Computed properties of MoCu2Al (P2/m)

MoCu2Al was modelled from TiCu2Al (P2/m; itself made from Al by substitution) by replacing Ti by Mo.

r2SCAN: meta-GGA DFT (our DFT code), gave the structure
PBEsol: plane-wave DFT (our DFT code), relaxed for itself

Computing times, on virtual CPUs of a shared AMD EPYC server
Method | k-points | One run
r2SCAN (our DFT code) | 8×14×8 | 47 s on 1 CPU
r2SCAN (VASP) | 8×14×8 | not given
PBEsol (our DFT code) | 8×14×8 | 43 s on 1 CPU
OFR2 (VASP) | 8×14×8 | not given
r2SCAN (our DFT code, second run) | 8×14×8 | 37 s on 1 CPU
HSE06 (our DFT code) | 7×11×7 | 57 s on 2 CPUs
One run is the wall time to compute the 4-atom cell from scratch, at fixed geometry with those k-points, plus any analysis of its bands, orbitals and charges, which differs between methods.

The plasma energy is the unscreened one, from the bands' slopes on the Fermi surface, which was sampled on a fine grid of its own, and not on the k-mesh. It is not the plasmon's energy, which is shifted by transitions between bands. Among metals that have been measured, Drude fits to optical data mostly come within 10% of such values for simple and noble metals. They are up to about 40% lower for transition metals and their compounds, and lower still for strongly correlated ones. The mean over directions is a root mean square. The product ρλ of resistivity and mean free path follows from the Fermi surface alone, which was sampled on a fine grid of its own, and not on the k-mesh. It assumes one mean free path λ for all electrons, and gives neither ρ nor λ by itself. The smaller it is, the less resistivity a thin film's or wire's surfaces add. As a guide to real films it is rough: among metals that have been measured, fits to resistivity against thickness match it for some, and are larger for most, at times tenfold. The mean over directions is a harmonic one.

Property | r2SCAN | PBEsol
Formation energy (eV/atom) | 0.069 | 0.062
Volume per atom (Å³) | 13.57 | 13.39
Drude plasma energy (mean over directions), in eV | 4.70 | 4.68
Resistivity times mean free path, ρλ (mean over directions), in 10⁻¹⁶ Ω m² | 12.5 | 12.4

It has no band gap in r2SCAN. It has none in HSE06 either. The force field EAM disagrees on the volume per atom, giving 14.81 Å³.

At 0 K, PBEsol finds an imaginary vibration in a supercell of 180 atoms, which may only come from too few k-points. In r2SCAN it is unstable against its elements.

The crystal is monoclinic (P2/m). Its primitive cell in extended XYZ format, in Å:
4
Lattice="4.7824 0 -0.0634 0 2.5662 0 -1.6636 0 4.4445" pbc="T T T"
Al 1.559 0 2.191
Mo 2.391 1.283 -0.032
Cu 0 0 0
Cu -0.832 1.283 2.222